Relaxed structures: Ti2CdSi

The Si and Cd atoms of Ti2CdSi were arranged in different patterns on the sites that they share. All patterns used one cell of 16 atoms with 8 of these sites, and the atoms and the lattice relaxed.

Ti2CdSi (P4/mmm), relaxed in PBEsol:
{"group": "P4/mmm", "cell": {"a": 4.014, "c": 3.964}, "sites": [["Cd", "1a", 0, 0, 0], ["Si", "1c", 0.5, 0.5, 0], ["Ti", "2e", 0, 0.5, 0.5]]}
